Relaxed structures: TaNb2Si2

One point defect at a time was put into TaNb2Si2: Si vacancy; Nb vacancy; Ta vacancy. The perfect cell has 30 atoms. Its lattice was held, and the atoms relaxed.

TaNb2Si2 (P4/mbm), relaxed in LDA (our DFT code):
{"group": "P4/mbm", "cell": {"a": 6.649, "c": 3.448}, "sites": [["Nb", "4h", 0.1713, 0.6713, 0.5], ["Si", "4g", 0.128, 0.372, 0], ["Ta", "2a", 0, 0, 0]]}

TaNb2Si2 (P4/mbm), relaxed in r2SCAN+D3(BJ)+SOC (our DFT code):
{"group": "P4/mbm", "cell": {"a": 6.678, "c": 3.483}, "sites": [["Nb", "4h", 0.1719, 0.6719, 0.5], ["Si", "4g", 0.1274, 0.3726, 0], ["Ta", "2a", 0, 0, 0]]}

A neutral Si vacancy in TaNb2Si2 (P4/mbm), 30-atom cell, relaxed in r2SCAN (our DFT code):
{"group": "Amm2", "cell": {"a": 10.508, "b": 9.489, "c": 9.489}, "sites": [["Nb", "2b", 0.5, 0, 0.3286], ["Nb", "2b", 0.5, 0, 0.6741], ["Nb", "4c", 0.164, 0, 0.3253], ["Nb", "4c", 0.1646, 0, 0.6712], ["Nb", "4e", 0.5, 0.1723, 0.9981], ["Nb", "8f", 0.1665, 0.1749, 0.0015], ["Si", "2a", 0, 0, 0.1119], ["Si", "4c", 0.3274, 0, 0.873], ["Si", "4c", 0.3335, 0, 0.1265], ["Si", "4d", 0, 0.1273, 0.5018], ["Si", "8f", 0.3317, 0.126, 0.502], ["Ta", "4d", 0, 0.2465, 0.7527], ["Ta", "8f", 0.3308, 0.2492, 0.2505]]}

A neutral Si vacancy in TaNb2Si2 (P4/mbm), 30-atom cell, relaxed in PBEsol (VASP):
{"group": "Amm2", "cell": {"a": 10.407, "b": 9.458, "c": 9.458}, "sites": [["Nb", "2b", 0.5, 0, 0.329], ["Nb", "2b", 0.5, 0, 0.6737], ["Nb", "4c", 0.1638, 0, 0.3256], ["Nb", "4c", 0.1641, 0, 0.672], ["Nb", "4e", 0.5, 0.172, 0.9982], ["Nb", "8f", 0.1662, 0.1739, 0.0006], ["Si", "2a", 0, 0, 0.1119], ["Si", "4c", 0.3279, 0, 0.8726], ["Si", "4c", 0.3333, 0, 0.1267], ["Si", "4d", 0, 0.1277, 0.5019], ["Si", "8f", 0.3315, 0.1264, 0.5021], ["Ta", "4d", 0, 0.2464, 0.7531], ["Ta", "8f", 0.3309, 0.2492, 0.2506]]}

A neutral Si vacancy in TaNb2Si2 (P4/mbm), 30-atom cell, relaxed in LDA (our DFT code):
{"group": "Amm2", "cell": {"a": 10.344, "b": 9.403, "c": 9.403}, "sites": [["Nb", "2b", 0.5, 0, 0.3288], ["Nb", "2b", 0.5, 0, 0.6739], ["Nb", "4c", 0.1637, 0, 0.3254], ["Nb", "4c", 0.1639, 0, 0.6723], ["Nb", "4e", 0.5, 0.172, 0.9981], ["Nb", "8f", 0.1661, 0.1741, 0.0005], ["Si", "2a", 0, 0, 0.1118], ["Si", "4c", 0.3278, 0, 0.8726], ["Si", "4c", 0.3333, 0, 0.1267], ["Si", "4d", 0, 0.1277, 0.5019], ["Si", "8f", 0.3315, 0.1264, 0.5021], ["Ta", "4d", 0, 0.2463, 0.7532], ["Ta", "8f", 0.3309, 0.2492, 0.2506]]}

A neutral Si vacancy in TaNb2Si2 (P4/mbm), 30-atom cell, relaxed in r2SCAN+D3(BJ)+SOC (our DFT code):
{"group": "Amm2", "cell": {"a": 10.448, "b": 9.444, "c": 9.444}, "sites": [["Nb", "2b", 0.5, 0, 0.3286], ["Nb", "2b", 0.5, 0, 0.6743], ["Nb", "4c", 0.164, 0, 0.3253], ["Nb", "4c", 0.1644, 0, 0.6718], ["Nb", "4e", 0.5, 0.1724, 0.9981], ["Nb", "8f", 0.1664, 0.1747, 0.0012], ["Si", "2a", 0, 0, 0.1116], ["Si", "4c", 0.3276, 0, 0.8731], ["Si", "4c", 0.3335, 0, 0.1264], ["Si", "4d", 0, 0.1273, 0.5018], ["Si", "8f", 0.3316, 0.1259, 0.502], ["Ta", "4d", 0, 0.2463, 0.7528], ["Ta", "8f", 0.3309, 0.2492, 0.2505]]}

A neutral Nb vacancy in TaNb2Si2 (P4/mbm), 30-atom cell, relaxed in r2SCAN (our DFT code):
{"group": "Amm2", "cell": {"a": 10.508, "b": 9.489, "c": 9.489}, "sites": [["Nb", "2a", 0, 0, 0.3213], ["Nb", "4c", 0.332, 0, 0.673], ["Nb", "4c", 0.3322, 0, 0.3287], ["Nb", "4d", 0, 0.1709, 0.0036], ["Nb", "8f", 0.3325, 0.1738, 0.9987], ["Si", "2b", 0.5, 0, 0.1277], ["Si", "2b", 0.5, 0, 0.8739], ["Si", "4c", 0.1514, 0, 0.8597], ["Si", "4c", 0.1697, 0, 0.1226], ["Si", "4e", 0.5, 0.1266, 0.5], ["Si", "8f", 0.1586, 0.1243, 0.5068], ["Ta", "4e", 0.5, 0.2497, 0.2494], ["Ta", "8f", 0.1677, 0.2474, 0.2525]]}

A neutral Nb vacancy in TaNb2Si2 (P4/mbm), 30-atom cell, relaxed in PBEsol (VASP):
{"group": "Amm2", "cell": {"a": 10.407, "b": 9.458, "c": 9.458}, "sites": [["Nb", "2a", 0, 0, 0.3217], ["Nb", "4c", 0.3317, 0, 0.3294], ["Nb", "4c", 0.3319, 0, 0.6729], ["Nb", "4d", 0, 0.1702, 0.004], ["Nb", "8f", 0.3321, 0.1734, 0.9982], ["Si", "2b", 0.5, 0, 0.128], ["Si", "2b", 0.5, 0, 0.8735], ["Si", "4c", 0.149, 0, 0.8572], ["Si", "4c", 0.1699, 0, 0.1225], ["Si", "4e", 0.5, 0.1271, 0.5], ["Si", "8f", 0.1577, 0.1245, 0.5077], ["Ta", "4e", 0.5, 0.2498, 0.2494], ["Ta", "8f", 0.168, 0.2469, 0.2529]]}

A neutral Nb vacancy in TaNb2Si2 (P4/mbm), 30-atom cell, relaxed in LDA (our DFT code):
{"group": "Amm2", "cell": {"a": 10.344, "b": 9.403, "c": 9.403}, "sites": [["Nb", "2a", 0, 0, 0.3216], ["Nb", "4c", 0.3317, 0, 0.3294], ["Nb", "4c", 0.332, 0, 0.6731], ["Nb", "4d", 0, 0.1703, 0.004], ["Nb", "8f", 0.3321, 0.1735, 0.9981], ["Si", "2b", 0.5, 0, 0.1281], ["Si", "2b", 0.5, 0, 0.8736], ["Si", "4c", 0.149, 0, 0.857], ["Si", "4c", 0.1699, 0, 0.1225], ["Si", "4e", 0.5, 0.1271, 0.5], ["Si", "8f", 0.1577, 0.1245, 0.5077], ["Ta", "4e", 0.5, 0.2499, 0.2494], ["Ta", "8f", 0.1682, 0.2468, 0.2529]]}

A neutral Nb vacancy in TaNb2Si2 (P4/mbm), 30-atom cell, relaxed in r2SCAN+D3(BJ)+SOC (our DFT code):
{"group": "Amm2", "cell": {"a": 10.448, "b": 9.444, "c": 9.444}, "sites": [["Nb", "2a", 0, 0, 0.3215], ["Nb", "4c", 0.3318, 0, 0.6731], ["Nb", "4c", 0.3321, 0, 0.3288], ["Nb", "4d", 0, 0.171, 0.0037], ["Nb", "8f", 0.3323, 0.1739, 0.9985], ["Si", "2b", 0.5, 0, 0.1275], ["Si", "2b", 0.5, 0, 0.8739], ["Si", "4c", 0.1505, 0, 0.8591], ["Si", "4c", 0.1697, 0, 0.1223], ["Si", "4e", 0.5, 0.1266, 0.5], ["Si", "8f", 0.1582, 0.1241, 0.5071], ["Ta", "4e", 0.5, 0.2497, 0.2494], ["Ta", "8f", 0.1675, 0.2474, 0.2526]]}

A neutral Ta vacancy in TaNb2Si2 (P4/mbm), 30-atom cell, relaxed in r2SCAN (our DFT code):
{"group": "P4/m", "cell": {"a": 6.709, "c": 10.508}, "sites": [["Nb", "4k", 0.1734, 0.6722, 0.5], ["Nb", "8l", 0.1744, 0.668, 0.1665], ["Si", "4j", 0.1174, 0.3601, 0], ["Si", "8l", 0.1261, 0.3724, 0.3315], ["Ta", "1c", 0.5, 0.5, 0], ["Ta", "2g", 0, 0, 0.336], ["Ta", "2h", 0.5, 0.5, 0.3309]]}

A neutral Ta vacancy in TaNb2Si2 (P4/mbm), 30-atom cell, relaxed in PBEsol (VASP):
{"group": "P4/m", "cell": {"a": 6.688, "c": 10.407}, "sites": [["Nb", "4k", 0.1728, 0.6718, 0.5], ["Nb", "8l", 0.1746, 0.6671, 0.1665], ["Si", "4j", 0.1169, 0.3581, 0], ["Si", "8l", 0.1264, 0.3719, 0.3315], ["Ta", "1c", 0.5, 0.5, 0], ["Ta", "2g", 0, 0, 0.3357], ["Ta", "2h", 0.5, 0.5, 0.3319]]}

A neutral Ta vacancy in TaNb2Si2 (P4/mbm), 30-atom cell, relaxed in LDA (our DFT code):
{"group": "P4/m", "cell": {"a": 6.649, "c": 10.344}, "sites": [["Nb", "4k", 0.1729, 0.672, 0.5], ["Nb", "8l", 0.1748, 0.667, 0.1665], ["Si", "4j", 0.1168, 0.358, 0], ["Si", "8l", 0.1263, 0.3718, 0.3315], ["Ta", "1c", 0.5, 0.5, 0], ["Ta", "2g", 0, 0, 0.3354], ["Ta", "2h", 0.5, 0.5, 0.332]]}

A neutral Ta vacancy in TaNb2Si2 (P4/mbm), 30-atom cell, relaxed in r2SCAN+D3(BJ)+SOC (our DFT code):
{"group": "P4/m", "cell": {"a": 6.678, "c": 10.448}, "sites": [["Nb", "4k", 0.1734, 0.6723, 0.5], ["Nb", "8l", 0.1744, 0.6682, 0.1664], ["Si", "4j", 0.117, 0.3596, 0], ["Si", "8l", 0.126, 0.3726, 0.3315], ["Ta", "1c", 0.5, 0.5, 0], ["Ta", "2g", 0, 0, 0.3356], ["Ta", "2h", 0.5, 0.5, 0.3311]]}
